Relaxed structures: BiVO4

In BiVO4, a fraction x of the Bi atoms was replaced by Lu. Every composition used one cell of 12 atoms with 2 of these sites, and the atoms and the lattice relaxed.

LuBiV2O8 (I-4m2), relaxed in PBEsol (VASP):
{"group": "I-4m2", "cell": {"a": 7.163, "c": 6.298}, "sites": [["Bi", "2a", 0, 0, 0], ["Lu", "2c", 0, 0.5, 0.25], ["O", "8i", 0, 0.1887, 0.3315], ["O", "8i", 0, 0.3205, 0.9291], ["V", "2b", 0, 0, 0.5], ["V", "2d", 0, 0.5, 0.75]]}

LuBiV2O8 (I-4m2), relaxed in LDA (GPAW):
{"group": "I-4m2", "cell": {"a": 7.063, "c": 6.223}, "sites": [["Bi", "2a", 0, 0, 0], ["Lu", "2c", 0, 0.5, 0.25], ["O", "8i", 0, 0.1888, 0.332], ["O", "8i", 0, 0.3206, 0.9288], ["V", "2b", 0, 0, 0.5], ["V", "2d", 0, 0.5, 0.75]]}
